Relaxed structures: AlN

The amount of Er in AlN was varied, by putting it in place of one Al atom in cells of 54, 32 and 16 atoms. In each cell the atoms and the lattice relaxed.

AlN (Fm-3m), relaxed in PBEsol (VASP):
{"group": "Fm-3m", "cell": {"a": 4.045}, "sites": [["Al", "4a", 0, 0, 0], ["N", "4b", 0, 0, 0.5]]}

AlN (Fm-3m), relaxed in MS0 (VASP):
{"group": "Fm-3m", "cell": {"a": 4.034}, "sites": [["Al", "4a", 0, 0, 0], ["N", "4b", 0, 0, 0.5]]}

AlN (Fm-3m), relaxed in LC-ωPBE (VASP):
{"group": "Fm-3m", "cell": {"a": 4.014}, "sites": [["Al", "4a", 0, 0, 0], ["N", "4b", 0, 0, 0.5]]}

Er substituting for Al in AlN (Fm-3m), 12.5% Er, spin-polarized, relaxed in PBEsol (VASP):
{"group": "Fm-3m", "cell": {"a": 8.34}, "sites": [["Al", "4b", 0, 0, 0.5], ["Al", "24d", 0, 0.25, 0.25], ["Er", "4a", 0, 0, 0], ["N", "8c", 0.25, 0.25, 0.25], ["N", "24e", 0, 0, 0.2635]]}

Er substituting for Al in AlN (Fm-3m), 12.5% Er, spin-polarized, relaxed in r2SCAN (VASP):
{"group": "Fm-3m", "cell": {"a": 8.327}, "sites": [["Al", "4b", 0, 0, 0.5], ["Al", "24d", 0, 0.25, 0.25], ["Er", "4a", 0, 0, 0], ["N", "8c", 0.25, 0.25, 0.25], ["N", "24e", 0, 0, 0.2635]]}

Er substituting for Al in AlN (Fm-3m), 12.5% Er, spin-polarized, relaxed in MS0 (VASP):
{"group": "Fm-3m", "cell": {"a": 8.338}, "sites": [["Al", "4b", 0, 0, 0.5], ["Al", "24d", 0, 0.25, 0.25], ["Er", "4a", 0, 0, 0], ["N", "8c", 0.25, 0.25, 0.25], ["N", "24e", 0, 0, 0.2642]]}
